Relaxed structures: Zr2Ta2AlC3

In Zr2Ta2AlC3, one C atom in 24 (site 4 of 6) was replaced by B or Ge. All runs used one cell of 64 atoms, in which the atoms and the lattice relaxed.

Zr2Ta2AlC3 (P3m1), relaxed in r2SCAN (our DFT code):
{"group": "P3m1", "cell": {"a": 3.219, "c": 24.781}, "sites": [["Al", "1a", 0, 0, 0.2513], ["Al", "1c", "2/3", "1/3", 0.7433], ["C", "1a", 0, 0, 0.6065], ["C", "1a", 0, 0, 0.8886], ["C", "1b", "1/3", "2/3", 0.0024], ["C", "1b", "1/3", "2/3", 0.5033], ["C", "1c", "2/3", "1/3", 0.1046], ["C", "1c", "2/3", "1/3", 0.4003], ["Ta", "1a", 0, 0, 0.052], ["Ta", "1a", 0, 0, 0.4496], ["Ta", "1b", "1/3", "2/3", 0.6539], ["Ta", "1c", "2/3", "1/3", 0.5554], ["Zr", "1b", "1/3", "2/3", 0.1555], ["Zr", "1b", "1/3", "2/3", 0.3469], ["Zr", "1b", "1/3", "2/3", 0.8389], ["Zr", "1c", "2/3", "1/3", 0.9475]]}

Zr2Ta2AlC3 (P3m1), relaxed in PBEsol (our DFT code):
{"group": "P3m1", "cell": {"a": 3.199, "c": 24.634}, "sites": [["Al", "1a", 0, 0, 0.7489], ["Al", "1c", "2/3", "1/3", 0.2562], ["C", "1a", 0, 0, 0.1111], ["C", "1a", 0, 0, 0.3935], ["C", "1b", "1/3", "2/3", 0.4969], ["C", "1b", "1/3", "2/3", 0.9976], ["C", "1c", "2/3", "1/3", 0.6003], ["C", "1c", "2/3", "1/3", 0.8953], ["Ta", "1a", 0, 0, 0.5505], ["Ta", "1a", 0, 0, 0.948], ["Ta", "1b", "1/3", "2/3", 0.3461], ["Ta", "1c", "2/3", "1/3", 0.4448], ["Zr", "1b", "1/3", "2/3", 0.1606], ["Zr", "1b", "1/3", "2/3", 0.6532], ["Zr", "1b", "1/3", "2/3", 0.8448], ["Zr", "1c", "2/3", "1/3", 0.0522]]}

Zr2Ta2AlC3 (P3m1), relaxed in optPBE-vdW (VASP):
{"group": "P3m1", "cell": {"a": 3.24, "c": 24.849}, "sites": [["Al", "1a", 0, 0, 0.2511], ["Al", "1b", "1/3", "2/3", 0.7437], ["C", "1a", 0, 0, 0.6068], ["C", "1a", 0, 0, 0.8886], ["C", "1b", "1/3", "2/3", 0.105], ["C", "1b", "1/3", "2/3", 0.3995], ["C", "1c", "2/3", "1/3", 0.0023], ["C", "1c", "2/3", "1/3", 0.5031], ["Ta", "1a", 0, 0, 0.0521], ["Ta", "1a", 0, 0, 0.4493], ["Ta", "1b", "1/3", "2/3", 0.5554], ["Ta", "1c", "2/3", "1/3", 0.6544], ["Zr", "1b", "1/3", "2/3", 0.9476], ["Zr", "1c", "2/3", "1/3", 0.1557], ["Zr", "1c", "2/3", "1/3", 0.3463], ["Zr", "1c", "2/3", "1/3", 0.839]]}

Zr2Ta2AlC3 (P3m1), relaxed in r2SCAN+SOC (our DFT code):
{"group": "P3m1", "cell": {"a": 3.219, "c": 24.777}, "sites": [["Al", "1a", 0, 0, 0.7487], ["Al", "1c", "2/3", "1/3", 0.2568], ["C", "1a", 0, 0, 0.1114], ["C", "1a", 0, 0, 0.3936], ["C", "1b", "1/3", "2/3", 0.4967], ["C", "1b", "1/3", "2/3", 0.9976], ["C", "1c", "2/3", "1/3", 0.5997], ["C", "1c", "2/3", "1/3", 0.8954], ["Ta", "1a", 0, 0, 0.5504], ["Ta", "1a", 0, 0, 0.948], ["Ta", "1b", "1/3", "2/3", 0.3461], ["Ta", "1c", "2/3", "1/3", 0.4446], ["Zr", "1b", "1/3", "2/3", 0.1611], ["Zr", "1b", "1/3", "2/3", 0.6531], ["Zr", "1b", "1/3", "2/3", 0.8445], ["Zr", "1c", "2/3", "1/3", 0.0524]]}

Zr2Ta2AlC3 (P3m1), relaxed in HSE06 (our DFT code):
{"group": "P3m1", "cell": {"a": 3.21, "c": 24.694}, "sites": [["Al", "1a", 0, 0, 0.2511], ["Al", "1b", "1/3", "2/3", 0.7436], ["C", "1a", 0, 0, 0.6063], ["C", "1a", 0, 0, 0.8889], ["C", "1b", "1/3", "2/3", 0.1048], ["C", "1b", "1/3", "2/3", 0.3998], ["C", "1c", "2/3", "1/3", 0.0023], ["C", "1c", "2/3", "1/3", 0.5031], ["Ta", "1a", 0, 0, 0.052], ["Ta", "1a", 0, 0, 0.4494], ["Ta", "1b", "1/3", "2/3", 0.5553], ["Ta", "1c", "2/3", "1/3", 0.654], ["Zr", "1b", "1/3", "2/3", 0.9479], ["Zr", "1c", "2/3", "1/3", 0.1551], ["Zr", "1c", "2/3", "1/3", 0.3468], ["Zr", "1c", "2/3", "1/3", 0.8396]]}

B substituting for C (site 4 of 6) in Zr2Ta2AlC3 (P3m1), 1 in 24, relaxed in r2SCAN (our DFT code):
{"group": "P3m1", "cell": {"a": 6.445, "c": 24.809}, "sites": [["Al", "1b", "1/3", "2/3", 0.7482], ["Al", "1c", "2/3", "1/3", 0.2573], ["Al", "3d", 0.1662, 0.3323, 0.2572], ["Al", "3d", 0.3322, 0.1661, 0.7483], ["B", "1a", 0, 0, 0.9977], ["C", "1a", 0, 0, 0.4967], ["C", "1b", "1/3", "2/3", 0.1121], ["C", "1b", "1/3", "2/3", 0.3937], ["C", "1c", "2/3", "1/3", 0.5996], ["C", "1c", "2/3", "1/3", 0.8947], ["C", "3d", 0.1667, 0.3334, 0.5996], ["C", "3d", 0.1672, 0.3344, 0.8948], ["C", "3d", 0.3334, 0.1667, 0.3937], ["C", "3d", 0.3344, 0.1672, 0.112], ["C", "3d", 0.5, 0, 0.4967], ["C", "3d", 0.5001, 0.0001, 0.9973], ["Ta", "1a", 0, 0, 0.3465], ["Ta", "1b", "1/3", "2/3", 0.5503], ["Ta", "1b", "1/3", "2/3", 0.9477], ["Ta", "1c", "2/3", "1/3", 0.4447], ["Ta", "3d", 0, 0.5, 0.3464], ["Ta", "3d", 0.1667, 0.3334, 0.4448], ["Ta", "3d", 0.3334, 0.1667, 0.5503], ["Ta", "3d", 0.3362, 0.1681, 0.9475], ["Zr", "1a", 0, 0, 0.1608], ["Zr", "1a", 0, 0, 0.6528], ["Zr", "1a", 0, 0, 0.8445], ["Zr", "1c", "2/3", "1/3", 0.0525], ["Zr", "3d", 0.0006, 0.5003, 0.8437], ["Zr", "3d", 0.1684, 0.3368, 0.0531], ["Zr", "3d", 0.5, 0.0001, 0.6529], ["Zr", "3d", 0.5003, 0.0006, 0.1617]]}

B substituting for C (site 4 of 6) in Zr2Ta2AlC3 (P3m1), 1 in 24, relaxed in PBEsol (our DFT code):
{"group": "P3m1", "cell": {"a": 6.405, "c": 24.662}, "sites": [["Al", "1b", "1/3", "2/3", 0.7483], ["Al", "1c", "2/3", "1/3", 0.2568], ["Al", "3d", 0.1663, 0.3327, 0.2566], ["Al", "3d", 0.3325, 0.1662, 0.7485], ["B", "1a", 0, 0, 0.9978], ["C", "1a", 0, 0, 0.497], ["C", "1b", "1/3", "2/3", 0.1117], ["C", "1b", "1/3", "2/3", 0.3937], ["C", "1c", "2/3", "1/3", 0.6002], ["C", "1c", "2/3", "1/3", 0.8946], ["C", "3d", 0.1667, 0.3334, 0.6002], ["C", "3d", 0.1671, 0.3342, 0.8948], ["C", "3d", 0.3334, 0.1667, 0.3937], ["C", "3d", 0.3343, 0.1671, 0.1116], ["C", "3d", 0.5, 0, 0.9974], ["C", "3d", 0.5, 0, 0.497], ["Ta", "1a", 0, 0, 0.3465], ["Ta", "1b", "1/3", "2/3", 0.5504], ["Ta", "1b", "1/3", "2/3", 0.9478], ["Ta", "1c", "2/3", "1/3", 0.4449], ["Ta", "3d", 0.1667, 0.3334, 0.445], ["Ta", "3d", 0.3334, 0.1667, 0.5504], ["Ta", "3d", 0.337, 0.1685, 0.9474], ["Ta", "3d", 0.5, 0, 0.3464], ["Zr", "1a", 0, 0, 0.1603], ["Zr", "1a", 0, 0, 0.6528], ["Zr", "1a", 0, 0, 0.8449], ["Zr", "1c", "2/3", "1/3", 0.0523], ["Zr", "3d", 0.0007, 0.5004, 0.844], ["Zr", "3d", 0.1686, 0.3373, 0.053], ["Zr", "3d", 0.5, 0.0001, 0.6529], ["Zr", "3d", 0.5003, 0.0007, 0.1612]]}

B substituting for C (site 4 of 6) in Zr2Ta2AlC3 (P3m1), 1 in 24, relaxed in optPBE-vdW (VASP):
{"group": "P3m1", "cell": {"a": 6.487, "c": 24.875}, "sites": [["Al", "1b", "1/3", "2/3", 0.7483], ["Al", "1c", "2/3", "1/3", 0.2568], ["Al", "3d", 0.1663, 0.3325, 0.2567], ["Al", "3d", 0.3323, 0.1661, 0.7485], ["B", "1a", 0, 0, 0.9977], ["C", "1a", 0, 0, 0.4969], ["C", "1b", "1/3", "2/3", 0.112], ["C", "1b", "1/3", "2/3", 0.3934], ["C", "1c", "2/3", "1/3", 0.6004], ["C", "1c", "2/3", "1/3", 0.8943], ["C", "3d", 0.1667, 0.3334, 0.6004], ["C", "3d", 0.1671, 0.3343, 0.8945], ["C", "3d", 0.3334, 0.1667, 0.3934], ["C", "3d", 0.3343, 0.1671, 0.1119], ["C", "3d", 0.5, 0, 0.4969], ["C", "3d", 0.5, 0.0001, 0.9974], ["Ta", "1a", 0, 0, 0.346], ["Ta", "1b", "1/3", "2/3", 0.5506], ["Ta", "1b", "1/3", "2/3", 0.9476], ["Ta", "1c", "2/3", "1/3", 0.4447], ["Ta", "3d", 0.1667, 0.3334, 0.4448], ["Ta", "3d", 0.3334, 0.1667, 0.5506], ["Ta", "3d", 0.3364, 0.1682, 0.9474], ["Ta", "3d", 0.5, 0, 0.3459], ["Zr", "1a", 0, 0, 0.1607], ["Zr", "1a", 0, 0, 0.6533], ["Zr", "1a", 0, 0, 0.8444], ["Zr", "1c", "2/3", "1/3", 0.0525], ["Zr", "3d", 0.0006, 0.5003, 0.8435], ["Zr", "3d", 0.1685, 0.3369, 0.0531], ["Zr", "3d", 0.5, 0.0001, 0.6534], ["Zr", "3d", 0.5003, 0.0006, 0.1616]]}

B substituting for C (site 4 of 6) in Zr2Ta2AlC3 (P3m1), 1 in 24, relaxed in r2SCAN+SOC (our DFT code):
{"group": "P3m1", "cell": {"a": 6.444, "c": 24.804}, "sites": [["Al", "1b", "1/3", "2/3", 0.7481], ["Al", "1c", "2/3", "1/3", 0.2573], ["Al", "3d", 0.1662, 0.3324, 0.2572], ["Al", "3d", 0.3322, 0.1661, 0.7483], ["B", "1a", 0, 0, 0.9977], ["C", "1a", 0, 0, 0.4967], ["C", "1b", "1/3", "2/3", 0.1121], ["C", "1b", "1/3", "2/3", 0.3938], ["C", "1c", "2/3", "1/3", 0.5996], ["C", "1c", "2/3", "1/3", 0.8947], ["C", "3d", 0.1667, 0.3334, 0.5996], ["C", "3d", 0.1672, 0.3344, 0.8948], ["C", "3d", 0.3334, 0.1667, 0.3938], ["C", "3d", 0.3344, 0.1672, 0.112], ["C", "3d", 0.5, 0, 0.4967], ["C", "3d", 0.5001, 0.0001, 0.9973], ["Ta", "1a", 0, 0, 0.3466], ["Ta", "1b", "1/3", "2/3", 0.5503], ["Ta", "1b", "1/3", "2/3", 0.9477], ["Ta", "1c", "2/3", "1/3", 0.4447], ["Ta", "3d", 0, 0.5, 0.3465], ["Ta", "3d", 0.1667, 0.3334, 0.4448], ["Ta", "3d", 0.3334, 0.1667, 0.5502], ["Ta", "3d", 0.3363, 0.1681, 0.9475], ["Zr", "1a", 0, 0, 0.1609], ["Zr", "1a", 0, 0, 0.6527], ["Zr", "1a", 0, 0, 0.8445], ["Zr", "1c", "2/3", "1/3", 0.0525], ["Zr", "3d", 0.0006, 0.5003, 0.8437], ["Zr", "3d", 0.1684, 0.3368, 0.0532], ["Zr", "3d", 0.5, 0.0001, 0.6528], ["Zr", "3d", 0.5003, 0.0006, 0.1617]]}

B substituting for C (site 4 of 6) in Zr2Ta2AlC3 (P3m1), 1 in 24, relaxed in HSE06 (our DFT code):
{"group": "P3m1", "cell": {"a": 6.426, "c": 24.729}, "sites": [["Al", "1b", "1/3", "2/3", 0.7483], ["Al", "1c", "2/3", "1/3", 0.257], ["Al", "3d", 0.1663, 0.3326, 0.2569], ["Al", "3d", 0.3326, 0.1663, 0.7485], ["B", "1a", 0, 0, 0.9978], ["C", "1a", 0, 0, 0.497], ["C", "1b", "1/3", "2/3", 0.1117], ["C", "1b", "1/3", "2/3", 0.3939], ["C", "1c", "2/3", "1/3", 0.6001], ["C", "1c", "2/3", "1/3", 0.8945], ["C", "3d", 0.1667, 0.3334, 0.6001], ["C", "3d", 0.1672, 0.3343, 0.8947], ["C", "3d", 0.3334, 0.1667, 0.3939], ["C", "3d", 0.3344, 0.1672, 0.1117], ["C", "3d", 0.5, 0, 0.497], ["C", "3d", 0.5001, 0.0002, 0.9974], ["Ta", "1a", 0, 0, 0.3465], ["Ta", "1b", "1/3", "2/3", 0.5506], ["Ta", "1b", "1/3", "2/3", 0.9477], ["Ta", "1c", "2/3", "1/3", 0.4449], ["Ta", "3d", 0.1667, 0.3334, 0.4449], ["Ta", "3d", 0.3334, 0.1667, 0.5505], ["Ta", "3d", 0.3365, 0.1683, 0.9475], ["Ta", "3d", 0.5, 0, 0.3464], ["Zr", "1a", 0, 0, 0.1601], ["Zr", "1a", 0, 0, 0.6528], ["Zr", "1a", 0, 0, 0.8448], ["Zr", "1c", "2/3", "1/3", 0.0521], ["Zr", "3d", 0.0007, 0.5003, 0.844], ["Zr", "3d", 0.1685, 0.337, 0.0528], ["Zr", "3d", 0.5, 0.0001, 0.6529], ["Zr", "3d", 0.5003, 0.0006, 0.161]]}

Ge substituting for C (site 4 of 6) in Zr2Ta2AlC3 (P3m1), 1 in 24, relaxed in r2SCAN (our DFT code):
{"group": "P3m1", "cell": {"a": 6.47, "c": 24.935}, "sites": [["Al", "1b", "1/3", "2/3", 0.746], ["Al", "1c", "2/3", "1/3", 0.2593], ["Al", "3d", 0.1643, 0.3285, 0.2588], ["Al", "3d", 0.3262, 0.1631, 0.7465], ["C", "1a", 0, 0, 0.4967], ["C", "1b", "1/3", "2/3", 0.1163], ["C", "1b", "1/3", "2/3", 0.3944], ["C", "1c", "2/3", "1/3", 0.5989], ["C", "1c", "2/3", "1/3", 0.8902], ["C", "3d", 0, 0.5, 0.4967], ["C", "3d", 0.0005, 0.5003, 0.9965], ["C", "3d", 0.1669, 0.3337, 0.5988], ["C", "3d", 0.1682, 0.3365, 0.8933], ["C", "3d", 0.3338, 0.1669, 0.3945], ["C", "3d", 0.3363, 0.1681, 0.1131], ["Ge", "1a", 0, 0, 0.9983], ["Ta", "1a", 0, 0, 0.3479], ["Ta", "1b", "1/3", "2/3", 0.55], ["Ta", "1b", "1/3", "2/3", 0.9474], ["Ta", "1c", "2/3", "1/3", 0.445], ["Ta", "3d", 0.0002, 0.5001, 0.3475], ["Ta", "3d", 0.1668, 0.3336, 0.4452], ["Ta", "3d", 0.3335, 0.1668, 0.5498], ["Ta", "3d", 0.358, 0.179, 0.9426], ["Zr", "1a", 0, 0, 0.1629], ["Zr", "1a", 0, 0, 0.651], ["Zr", "1a", 0, 0, 0.8438], ["Zr", "1c", "2/3", "1/3", 0.0544], ["Zr", "3d", 0.0042, 0.5021, 0.8404], ["Zr", "3d", 0.1753, 0.3506, 0.0587], ["Zr", "3d", 0.5001, 0.0001, 0.6519], ["Zr", "3d", 0.502, 0.004, 0.165]]}

Ge substituting for C (site 4 of 6) in Zr2Ta2AlC3 (P3m1), 1 in 24, relaxed in PBEsol (our DFT code):
{"group": "P3m1", "cell": {"a": 6.428, "c": 24.785}, "sites": [["Al", "1b", "1/3", "2/3", 0.7461], ["Al", "1c", "2/3", "1/3", 0.2589], ["Al", "3d", 0.1647, 0.3293, 0.2583], ["Al", "3d", 0.3281, 0.1641, 0.7466], ["C", "1a", 0, 0, 0.497], ["C", "1b", "1/3", "2/3", 0.1162], ["C", "1b", "1/3", "2/3", 0.3944], ["C", "1c", "2/3", "1/3", 0.5995], ["C", "1c", "2/3", "1/3", 0.8898], ["C", "3d", 0, 0.5, 0.4969], ["C", "3d", 0.0002, 0.5001, 0.9968], ["C", "3d", 0.1668, 0.3336, 0.5994], ["C", "3d", 0.1682, 0.3364, 0.8933], ["C", "3d", 0.3337, 0.1668, 0.3944], ["C", "3d", 0.336, 0.168, 0.1129], ["Ge", "1a", 0, 0, 0.9985], ["Ta", "1a", 0, 0, 0.3479], ["Ta", "1b", "1/3", "2/3", 0.5501], ["Ta", "1b", "1/3", "2/3", 0.9474], ["Ta", "1c", "2/3", "1/3", 0.4453], ["Ta", "3d", 0.0002, 0.5001, 0.3475], ["Ta", "3d", 0.1668, 0.3336, 0.4454], ["Ta", "3d", 0.3335, 0.1667, 0.5499], ["Ta", "3d", 0.3584, 0.1792, 0.9426], ["Zr", "1a", 0, 0, 0.1622], ["Zr", "1a", 0, 0, 0.6511], ["Zr", "1a", 0, 0, 0.8442], ["Zr", "1c", "2/3", "1/3", 0.0537], ["Zr", "3d", 0.0043, 0.5021, 0.8408], ["Zr", "3d", 0.1759, 0.3518, 0.0583], ["Zr", "3d", 0.5001, 0.0002, 0.6518], ["Zr", "3d", 0.5021, 0.0042, 0.1645]]}

Ge substituting for C (site 4 of 6) in Zr2Ta2AlC3 (P3m1), 1 in 24, relaxed in optPBE-vdW (VASP):
{"group": "P3m1", "cell": {"a": 6.512, "c": 25.0}, "sites": [["Al", "1b", "1/3", "2/3", 0.7461], ["Al", "1c", "2/3", "1/3", 0.259], ["Al", "3d", 0.1644, 0.3288, 0.2584], ["Al", "3d", 0.3264, 0.1632, 0.7466], ["C", "1a", 0, 0, 0.4969], ["C", "1b", "1/3", "2/3", 0.1164], ["C", "1b", "1/3", "2/3", 0.3941], ["C", "1c", "2/3", "1/3", 0.5996], ["C", "1c", "2/3", "1/3", 0.8895], ["C", "3d", 0, 0.5, 0.4969], ["C", "3d", 0.0004, 0.5002, 0.9968], ["C", "3d", 0.1669, 0.3337, 0.5995], ["C", "3d", 0.1683, 0.3365, 0.893], ["C", "3d", 0.3337, 0.1669, 0.3942], ["C", "3d", 0.3361, 0.1681, 0.1132], ["Ge", "1a", 0, 0, 0.9983], ["Ta", "1a", 0, 0, 0.3474], ["Ta", "1b", "1/3", "2/3", 0.5503], ["Ta", "1b", "1/3", "2/3", 0.9473], ["Ta", "1c", "2/3", "1/3", 0.445], ["Ta", "3d", 0.0002, 0.5001, 0.347], ["Ta", "3d", 0.1668, 0.3337, 0.4452], ["Ta", "3d", 0.3336, 0.1668, 0.5501], ["Ta", "3d", 0.3588, 0.1794, 0.9425], ["Zr", "1a", 0, 0, 0.1628], ["Zr", "1a", 0, 0, 0.6515], ["Zr", "1a", 0, 0, 0.8437], ["Zr", "1c", "2/3", "1/3", 0.0542], ["Zr", "3d", 0.0042, 0.5021, 0.8402], ["Zr", "3d", 0.1756, 0.3513, 0.0585], ["Zr", "3d", 0.5001, 0.0002, 0.6523], ["Zr", "3d", 0.5021, 0.0041, 0.165]]}

Ge substituting for C (site 4 of 6) in Zr2Ta2AlC3 (P3m1), 1 in 24, relaxed in r2SCAN+SOC (our DFT code):
{"group": "P3m1", "cell": {"a": 6.468, "c": 24.926}, "sites": [["Al", "1b", "1/3", "2/3", 0.746], ["Al", "1c", "2/3", "1/3", 0.2594], ["Al", "3d", 0.1643, 0.3286, 0.2589], ["Al", "3d", 0.3261, 0.163, 0.7464], ["C", "1a", 0, 0, 0.4967], ["C", "1b", "1/3", "2/3", 0.1163], ["C", "1b", "1/3", "2/3", 0.3944], ["C", "1c", "2/3", "1/3", 0.5989], ["C", "1c", "2/3", "1/3", 0.8902], ["C", "3d", 0, 0.5, 0.4967], ["C", "3d", 0.0005, 0.5002, 0.9965], ["C", "3d", 0.1669, 0.3337, 0.5987], ["C", "3d", 0.1683, 0.3365, 0.8933], ["C", "3d", 0.3337, 0.1669, 0.3945], ["C", "3d", 0.3362, 0.1681, 0.1131], ["Ge", "1a", 0, 0, 0.9983], ["Ta", "1a", 0, 0, 0.3479], ["Ta", "1b", "1/3", "2/3", 0.55], ["Ta", "1b", "1/3", "2/3", 0.9474], ["Ta", "1c", "2/3", "1/3", 0.445], ["Ta", "3d", 0.0002, 0.5001, 0.3476], ["Ta", "3d", 0.1668, 0.3336, 0.4451], ["Ta", "3d", 0.3335, 0.1668, 0.5497], ["Ta", "3d", 0.3582, 0.1791, 0.9426], ["Zr", "1a", 0, 0, 0.163], ["Zr", "1a", 0, 0, 0.6509], ["Zr", "1a", 0, 0, 0.8438], ["Zr", "1c", "2/3", "1/3", 0.0544], ["Zr", "3d", 0.0042, 0.5021, 0.8404], ["Zr", "3d", 0.1753, 0.3506, 0.0587], ["Zr", "3d", 0.5001, 0.0001, 0.6518], ["Zr", "3d", 0.502, 0.0041, 0.1651]]}

Ge substituting for C (site 4 of 6) in Zr2Ta2AlC3 (P3m1), 1 in 24, relaxed in HSE06 (our DFT code):
{"group": "P3m1", "cell": {"a": 6.449, "c": 24.861}, "sites": [["Al", "1b", "1/3", "2/3", 0.7462], ["Al", "1c", "2/3", "1/3", 0.259], ["Al", "3d", 0.1645, 0.329, 0.2584], ["Al", "3d", 0.3282, 0.1641, 0.7465], ["C", "1a", 0, 0, 0.4969], ["C", "1b", "1/3", "2/3", 0.1159], ["C", "1b", "1/3", "2/3", 0.3946], ["C", "1c", "2/3", "1/3", 0.5993], ["C", "1c", "2/3", "1/3", 0.89], ["C", "3d", 0, 0.5, 0.4969], ["C", "3d", 0.001, 0.5005, 0.9966], ["C", "3d", 0.1668, 0.3337, 0.5992], ["C", "3d", 0.1681, 0.3362, 0.8933], ["C", "3d", 0.3337, 0.1669, 0.3946], ["C", "3d", 0.3366, 0.1683, 0.1127], ["Ge", "1a", 0, 0, 0.9983], ["Ta", "1a", 0, 0, 0.3478], ["Ta", "1b", "1/3", "2/3", 0.5502], ["Ta", "1b", "1/3", "2/3", 0.9477], ["Ta", "1c", "2/3", "1/3", 0.4451], ["Ta", "3d", 0.0002, 0.5001, 0.3475], ["Ta", "3d", 0.1668, 0.3336, 0.4452], ["Ta", "3d", 0.3334, 0.1667, 0.55], ["Ta", "3d", 0.3584, 0.1792, 0.9425], ["Zr", "1a", 0, 0, 0.1624], ["Zr", "1a", 0, 0, 0.651], ["Zr", "1a", 0, 0, 0.8439], ["Zr", "1c", "2/3", "1/3", 0.0544], ["Zr", "3d", 0.0041, 0.502, 0.8407], ["Zr", "3d", 0.1753, 0.3506, 0.0587], ["Zr", "3d", 0.5001, 0.0001, 0.6518], ["Zr", "3d", 0.502, 0.0041, 0.1645]]}
